WMoCo2Al4 (Pmm2)

This crystal was modelled from TiMoCo2Al4 (Pmm2; itself made from TiMoAl6 by substitution) by replacing Ti by W.

How was it computed?
The geometry is from PBE (VASP, 450 eV cutoff) under symmetry constraints.

Computing times, on virtual CPUs of a shared server
Method | k-points | One run
PBE (VASP) | 10×10×5 | 4 min on 4 CPUs
One run is the wall time to compute the 8-atom cell from scratch, at fixed geometry with those k-points, plus any analysis of its bands, orbitals and charges, which differs between methods.

The density of states is a broadened average over interpolated bands, and can be 20% or more from the value at the Fermi level itself. Bulk WMoCo2Al4 was computed with parallel spins. At its relaxed geometry under PBE, one antiparallel start ends about 60 meV per magnetic atom lower, so the moment, gap and stability given are not the ground state's.

Where are the atoms?
data_WMoCo2Al4
_symmetry_space_group_name_H-M 'Pmm2'
_symmetry_Int_Tables_number 25
_cell_length_a 3.504
_cell_length_b 3.862
_cell_length_c 8.237
_cell_angle_alpha 90
_cell_angle_beta 90
_cell_angle_gamma 90
loop_
_atom_site_label
_atom_site_fract_x
_atom_site_fract_y
_atom_site_fract_z
Al1 0 0 0.533
Al2 0 0.5 0.2328
Al3 0.5 0 0.2419
Al4 0 0.5 0.7572
W1 0.5 0.5 0.4941
Co1 0.5 0.5 0.986
Co2 0.5 0 0.7637
Mo1 0 0 0.9912

What does the calculation predict?
Method | Formation energy (eV/atom) | Spin moment per atom (μB) | Volume per atom (Å³) | Density of states at E_F (states/eV per atom)
PBE | −0.100 | 0.15 | 13.93 | 0.79

It has no band gap in PBE, and the states at the Fermi level are mainly Co d and Mo d. The machine-learned potential MACE-MPA-0 has no result, as it relaxes the crystal to another structure. The force field EAM has no result, as it relaxes the crystal to another structure.